Computed properties of Ni5Mn3 (I4/mmm)

This crystal was derived from Fe5Co3 (I4/mmm) by replacing Co by Mn, then replacing Fe by Ni.

Method
Structure relaxed by PBEsol in our DFT code. Relaxed separately: the machine-learned potential MACE-MPA-0 and r2SCAN (our DFT code).

Computing times, on virtual CPUs of a shared AMD EPYC server
Method | k-points | One run
PBEsol (our DFT code) | 9×9×9 | 77 s on 1 CPU
r2SCAN (our DFT code) | 9×9×9 | 96 s on 1 CPU
MS-B86bl (VASP) | 9×9×9 | not given
MACE-MPA-0 | n/a | under 1 s on 1 CPU
PBEsol+DMFT (w2dynamics) | 10×10×10 | not given
One run is the wall time to compute the 8-atom cell from scratch, at fixed geometry with those k-points, plus any analysis of its bands, orbitals and charges, which differs between methods. DMFT's k-points and times are for primitive cells, which can have fewer atoms, and one run covers its bands and all the iterations of its loop.

A machine-learned potential finds that this structure, once disturbed, distorts and gains at least 30 meV per atom. The formation energy's elemental references include antiferromagnetic fcc Mn. Bulk Ni5Mn3 was computed with parallel spins. At its relaxed geometry under PBEsol, one antiparallel start ends within 15 meV per magnetic atom, so the true order is left open.

Structure
{"space_group": "I4/mmm (No. 139)", "abc_angstrom": [4.02, 4.02, 11.223], "angles": [90, 90, 90], "sites": [["Ni", "2a", 0, 0, 0], ["Ni", "8g", 0, 0.5, 0.126], ["Mn", "2b", 0, 0, 0.5], ["Mn", "4e", 0, 0, 0.2454]]}

Properties
Formation energy (eV/atom): PBEsol gives 0.040, MACE-MPA-0 gives −0.036, r2SCAN gives −0.187
Spin moment per atom (μB): PBEsol gives 1.64, r2SCAN gives 1.86
Volume per atom (Å³): PBEsol gives 11.33, MACE-MPA-0 gives 12.01, r2SCAN gives 11.83
Bulk modulus (GPa): MACE-MPA-0 gives 159

It has no band gap in PBEsol, and the states at the Fermi level are mainly Ni d and Mn d. The hybrid HSE12 in our DFT code has no result, as it relaxes the crystal to another structure. Dynamical mean-field theory (PBEsol+DMFT in w2dynamics; U = 6 eV and J = 0.76 eV on Mn d; U = 8.5 eV and J = 0.93 eV on Ni d) describes the paramagnet at 600 K. Such results depend on U and J. The paramagnet is a bad metal, in which d electrons of Mn scatter too strongly to form quasiparticles, so it has no mass enhancement. It has unscreened d moments of up to 3.6 μB.

Stability
At 0 K, PBEsol finds almost no stiffness against one strain. In PBEsol it is unstable against its elements.